Relaxed structures: CoPd2Ni

Films of CoPd2Ni with (110) faces were cut to different thicknesses. Each has the bulk's composition, and bare surfaces. Indices refer to the conventional cell of the ordered crystal (Pmm2). The in-plane lattice was held at the bulk's, and all atoms relaxed.

The (110) surface of CoPd2Ni (Pmm2), 4.3 Å film, spin-polarized, relaxed in PBEsol (VASP):
8
Lattice="5.3258 0 0 0 4.467 0 0 0 15.128" pbc="T T F"
Pd 1.405 0.681 6.458
Pd 5.25 2.917 6.45
Co 3.941 0.653 6.648
Ni 2.719 2.899 6.604
Ni 2.719 1.369 8.524
Co 3.941 3.616 8.48
Pd 5.25 1.352 8.678
Pd 1.405 3.588 8.67

The (110) surface of CoPd2Ni (Pmm2), 6.4 Å film, spin-polarized, relaxed in PBEsol (VASP):
12
Lattice="5.3258 0 0 0 4.467 0 0 0 17.256" pbc="T T F"
Pd 1.418 0.67 6.433
Pd 5.245 2.908 6.442
Ni 2.739 2.865 6.637
Co 3.918 0.623 6.66
Ni 2.698 1.357 8.628
Pd 5.265 1.357 8.628
Pd 1.385 3.59 8.628
Co 3.956 3.59 8.628
Co 3.918 2.09 10.595
Ni 2.739 4.316 10.619
Pd 1.418 2.044 10.823
Pd 5.245 4.273 10.814

The (110) surface of CoPd2Ni (Pmm2), 8.5 Å film, spin-polarized, relaxed in PBEsol (VASP):
16
Lattice="5.3258 0 0 0 4.467 0 0 0 19.384" pbc="T T F"
Pd 1.413 0.637 6.437
Pd 5.246 2.876 6.441
Ni 2.74 2.826 6.631
Co 3.902 0.588 6.667
Pd 5.25 1.353 8.625
Pd 1.406 3.582 8.619
Co 3.945 3.581 8.598
Ni 2.728 1.339 8.657
Ni 2.728 4.286 10.727
Pd 1.406 2.043 10.765
Co 3.945 2.044 10.786
Pd 5.25 4.272 10.759
Co 3.902 0.57 12.717
Ni 2.74 2.799 12.753
Pd 1.413 0.521 12.947
Pd 5.246 2.749 12.943
